Relaxed structures: Sn2GeSi9

In Sn2GeSi9, every Sn atom was replaced by C or Pb. Each began in the structure of Sn2GeSi9, and the atoms and the lattice relaxed within its symmetry.

Sn2GeSi9 (P3m1), relaxed in OFR2 (VASP):
{"group": "P3m1", "cell": {"a": 3.949, "c": 19.727}, "sites": [["Ge", "1b", "1/3", "2/3", 0.7983], ["Si", "1b", "1/3", "2/3", 0.0224], ["Si", "1b", "1/3", "2/3", 0.1414], ["Si", "1b", "1/3", "2/3", 0.3618], ["Si", "1b", "1/3", "2/3", 0.482], ["Si", "1b", "1/3", "2/3", 0.6773], ["Si", "1c", "2/3", "1/3", 0.3247], ["Si", "1c", "2/3", "1/3", 0.5197], ["Si", "1c", "2/3", "1/3", 0.6399], ["Si", "1c", "2/3", "1/3", 0.985], ["Sn", "1c", "2/3", "1/3", 0.1935], ["Sn", "1c", "2/3", "1/3", 0.8541]]}

Sn2GeSi9 (P3m1), relaxed in SCAN (VASP):
{"group": "P3m1", "cell": {"a": 3.954, "c": 19.792}, "sites": [["Ge", "1b", "1/3", "2/3", 0.7976], ["Si", "1b", "1/3", "2/3", 0.023], ["Si", "1b", "1/3", "2/3", 0.1416], ["Si", "1b", "1/3", "2/3", 0.3622], ["Si", "1b", "1/3", "2/3", 0.4816], ["Si", "1b", "1/3", "2/3", 0.6764], ["Si", "1c", "2/3", "1/3", 0.3251], ["Si", "1c", "2/3", "1/3", 0.5194], ["Si", "1c", "2/3", "1/3", 0.6393], ["Si", "1c", "2/3", "1/3", 0.9858], ["Sn", "1c", "2/3", "1/3", 0.1939], ["Sn", "1c", "2/3", "1/3", 0.8541]]}

Sn2GeSi9 (P3m1), relaxed in HSE12 (our DFT code):
{"group": "P3m1", "cell": {"a": 3.961, "c": 19.748}, "sites": [["Ge", "1b", "1/3", "2/3", 0.7992], ["Si", "1b", "1/3", "2/3", 0.0221], ["Si", "1b", "1/3", "2/3", 0.1413], ["Si", "1b", "1/3", "2/3", 0.3616], ["Si", "1b", "1/3", "2/3", 0.4819], ["Si", "1b", "1/3", "2/3", 0.6781], ["Si", "1c", "2/3", "1/3", 0.3241], ["Si", "1c", "2/3", "1/3", 0.5201], ["Si", "1c", "2/3", "1/3", 0.6404], ["Si", "1c", "2/3", "1/3", 0.9848], ["Sn", "1c", "2/3", "1/3", 0.1928], ["Sn", "1c", "2/3", "1/3", 0.8536]]}

Sn2GeSi9 (P3m1), relaxed in rev-vdW-DF2 (CP2K):
{"group": "P3m1", "cell": {"a": 3.989, "c": 19.966}, "sites": [["Ge", "1b", "1/3", "2/3", 0.797], ["Si", "1b", "1/3", "2/3", 0.0233], ["Si", "1b", "1/3", "2/3", 0.1417], ["Si", "1b", "1/3", "2/3", 0.3626], ["Si", "1b", "1/3", "2/3", 0.4821], ["Si", "1b", "1/3", "2/3", 0.6754], ["Si", "1c", "2/3", "1/3", 0.3257], ["Si", "1c", "2/3", "1/3", 0.5191], ["Si", "1c", "2/3", "1/3", 0.6385], ["Si", "1c", "2/3", "1/3", 0.9861], ["Sn", "1c", "2/3", "1/3", 0.1939], ["Sn", "1c", "2/3", "1/3", 0.8545]]}

C2GeSi9 (P3m1), relaxed in r2SCAN (our DFT code):
{"group": "P3m1", "cell": {"a": 3.604, "c": 18.157}, "sites": [["C", "1c", "2/3", "1/3", 0.1838], ["C", "1c", "2/3", "1/3", 0.8663], ["Ge", "1b", "1/3", "2/3", 0.8318], ["Si", "1b", "1/3", "2/3", 0.0234], ["Si", "1b", "1/3", "2/3", 0.1528], ["Si", "1b", "1/3", "2/3", 0.3414], ["Si", "1b", "1/3", "2/3", 0.4703], ["Si", "1b", "1/3", "2/3", 0.6988], ["Si", "1c", "2/3", "1/3", 0.29], ["Si", "1c", "2/3", "1/3", 0.52], ["Si", "1c", "2/3", "1/3", 0.6494], ["Si", "1c", "2/3", "1/3", 0.972]]}

C2GeSi9 (P3m1), relaxed in PBEsol (our DFT code):
{"group": "P3m1", "cell": {"a": 3.585, "c": 18.161}, "sites": [["C", "1c", "2/3", "1/3", 0.1829], ["C", "1c", "2/3", "1/3", 0.8662], ["Ge", "1b", "1/3", "2/3", 0.8327], ["Si", "1b", "1/3", "2/3", 0.0245], ["Si", "1b", "1/3", "2/3", 0.1538], ["Si", "1b", "1/3", "2/3", 0.341], ["Si", "1b", "1/3", "2/3", 0.4695], ["Si", "1b", "1/3", "2/3", 0.6998], ["Si", "1c", "2/3", "1/3", 0.2885], ["Si", "1c", "2/3", "1/3", 0.5204], ["Si", "1c", "2/3", "1/3", 0.6493], ["Si", "1c", "2/3", "1/3", 0.9716]]}

C2GeSi9 (P3m1), relaxed in OFR2 (VASP):
{"group": "P3m1", "cell": {"a": 3.6, "c": 18.119}, "sites": [["C", "1c", "2/3", "1/3", 0.1836], ["C", "1c", "2/3", "1/3", 0.8659], ["Ge", "1b", "1/3", "2/3", 0.8316], ["Si", "1b", "1/3", "2/3", 0.0235], ["Si", "1b", "1/3", "2/3", 0.1529], ["Si", "1b", "1/3", "2/3", 0.3415], ["Si", "1b", "1/3", "2/3", 0.4703], ["Si", "1b", "1/3", "2/3", 0.6987], ["Si", "1c", "2/3", "1/3", 0.2903], ["Si", "1c", "2/3", "1/3", 0.5201], ["Si", "1c", "2/3", "1/3", 0.6493], ["Si", "1c", "2/3", "1/3", 0.9722]]}

C2GeSi9 (P3m1), relaxed in HSE12 (our DFT code):
{"group": "P3m1", "cell": {"a": 3.59, "c": 18.11}, "sites": [["C", "1c", "2/3", "1/3", 0.1836], ["C", "1c", "2/3", "1/3", 0.8662], ["Ge", "1b", "1/3", "2/3", 0.8322], ["Si", "1b", "1/3", "2/3", 0.0233], ["Si", "1b", "1/3", "2/3", 0.1529], ["Si", "1b", "1/3", "2/3", 0.3412], ["Si", "1b", "1/3", "2/3", 0.4703], ["Si", "1b", "1/3", "2/3", 0.6991], ["Si", "1c", "2/3", "1/3", 0.2898], ["Si", "1c", "2/3", "1/3", 0.52], ["Si", "1c", "2/3", "1/3", 0.6495], ["Si", "1c", "2/3", "1/3", 0.972]]}

C2GeSi9 (P3m1), relaxed in HSE06 (our DFT code):
{"group": "P3m1", "cell": {"a": 3.596, "c": 18.133}, "sites": [["C", "1c", "2/3", "1/3", 0.1835], ["C", "1c", "2/3", "1/3", 0.8662], ["Ge", "1b", "1/3", "2/3", 0.8323], ["Si", "1b", "1/3", "2/3", 0.0233], ["Si", "1b", "1/3", "2/3", 0.1529], ["Si", "1b", "1/3", "2/3", 0.3412], ["Si", "1b", "1/3", "2/3", 0.4702], ["Si", "1b", "1/3", "2/3", 0.6991], ["Si", "1c", "2/3", "1/3", 0.2898], ["Si", "1c", "2/3", "1/3", 0.52], ["Si", "1c", "2/3", "1/3", 0.6494], ["Si", "1c", "2/3", "1/3", 0.972]]}

Pb2GeSi9 (P3m1), relaxed in PBEsol (our DFT code):
{"group": "P3m1", "cell": {"a": 3.972, "c": 20.066}, "sites": [["Ge", "1b", "1/3", "2/3", 0.7917], ["Pb", "1c", "2/3", "1/3", 0.1977], ["Pb", "1c", "2/3", "1/3", 0.8549], ["Si", "1b", "1/3", "2/3", 0.0225], ["Si", "1b", "1/3", "2/3", 0.1391], ["Si", "1b", "1/3", "2/3", 0.3651], ["Si", "1b", "1/3", "2/3", 0.4834], ["Si", "1b", "1/3", "2/3", 0.6723], ["Si", "1c", "2/3", "1/3", 0.3303], ["Si", "1c", "2/3", "1/3", 0.5187], ["Si", "1c", "2/3", "1/3", 0.6368], ["Si", "1c", "2/3", "1/3", 0.9875]]}

Pb2GeSi9 (P3m1), relaxed in OFR2 (VASP):
{"group": "P3m1", "cell": {"a": 3.967, "c": 20.035}, "sites": [["Ge", "1b", "1/3", "2/3", 0.7928], ["Pb", "1c", "2/3", "1/3", 0.1966], ["Pb", "1c", "2/3", "1/3", 0.855], ["Si", "1b", "1/3", "2/3", 0.0228], ["Si", "1b", "1/3", "2/3", 0.1394], ["Si", "1b", "1/3", "2/3", 0.3644], ["Si", "1b", "1/3", "2/3", 0.4828], ["Si", "1b", "1/3", "2/3", 0.6735], ["Si", "1c", "2/3", "1/3", 0.3289], ["Si", "1c", "2/3", "1/3", 0.5191], ["Si", "1c", "2/3", "1/3", 0.6373], ["Si", "1c", "2/3", "1/3", 0.9874]]}

Pb2GeSi9 (P3m1), relaxed in SCAN (VASP):
{"group": "P3m1", "cell": {"a": 3.972, "c": 20.128}, "sites": [["Ge", "1b", "1/3", "2/3", 0.7918], ["Pb", "1c", "2/3", "1/3", 0.1972], ["Pb", "1c", "2/3", "1/3", 0.8543], ["Si", "1b", "1/3", "2/3", 0.0231], ["Si", "1b", "1/3", "2/3", 0.1392], ["Si", "1b", "1/3", "2/3", 0.365], ["Si", "1b", "1/3", "2/3", 0.4831], ["Si", "1b", "1/3", "2/3", 0.6726], ["Si", "1c", "2/3", "1/3", 0.33], ["Si", "1c", "2/3", "1/3", 0.5193], ["Si", "1c", "2/3", "1/3", 0.6367], ["Si", "1c", "2/3", "1/3", 0.9876]]}

Pb2GeSi9 (P3m1), relaxed in HSE12 (our DFT code):
{"group": "P3m1", "cell": {"a": 3.986, "c": 19.958}, "sites": [["Ge", "1b", "1/3", "2/3", 0.7949], ["Pb", "1c", "2/3", "1/3", 0.1949], ["Pb", "1c", "2/3", "1/3", 0.8542], ["Si", "1b", "1/3", "2/3", 0.0226], ["Si", "1b", "1/3", "2/3", 0.1403], ["Si", "1b", "1/3", "2/3", 0.3635], ["Si", "1b", "1/3", "2/3", 0.4826], ["Si", "1b", "1/3", "2/3", 0.675], ["Si", "1c", "2/3", "1/3", 0.3274], ["Si", "1c", "2/3", "1/3", 0.5195], ["Si", "1c", "2/3", "1/3", 0.6385], ["Si", "1c", "2/3", "1/3", 0.9866]]}

Pb2GeSi9 (P3m1), relaxed in HSE06 (our DFT code):
{"group": "P3m1", "cell": {"a": 3.988, "c": 20.023}, "sites": [["Ge", "1b", "1/3", "2/3", 0.7937], ["Pb", "1c", "2/3", "1/3", 0.1956], ["Pb", "1c", "2/3", "1/3", 0.8547], ["Si", "1b", "1/3", "2/3", 0.0231], ["Si", "1b", "1/3", "2/3", 0.1403], ["Si", "1b", "1/3", "2/3", 0.3639], ["Si", "1b", "1/3", "2/3", 0.4827], ["Si", "1b", "1/3", "2/3", 0.6739], ["Si", "1c", "2/3", "1/3", 0.3281], ["Si", "1c", "2/3", "1/3", 0.5191], ["Si", "1c", "2/3", "1/3", 0.6377], ["Si", "1c", "2/3", "1/3", 0.9873]]}

Pb2GeSi9 (P3m1), relaxed in rev-vdW-DF2 (CP2K):
{"group": "P3m1", "cell": {"a": 4.006, "c": 20.273}, "sites": [["Ge", "1b", "1/3", "2/3", 0.7921], ["Pb", "1c", "2/3", "1/3", 0.1965], ["Pb", "1c", "2/3", "1/3", 0.8548], ["Si", "1b", "1/3", "2/3", 0.0237], ["Si", "1b", "1/3", "2/3", 0.1399], ["Si", "1b", "1/3", "2/3", 0.3651], ["Si", "1b", "1/3", "2/3", 0.4829], ["Si", "1b", "1/3", "2/3", 0.6721], ["Si", "1c", "2/3", "1/3", 0.3297], ["Si", "1c", "2/3", "1/3", 0.5187], ["Si", "1c", "2/3", "1/3", 0.6363], ["Si", "1c", "2/3", "1/3", 0.9882]]}
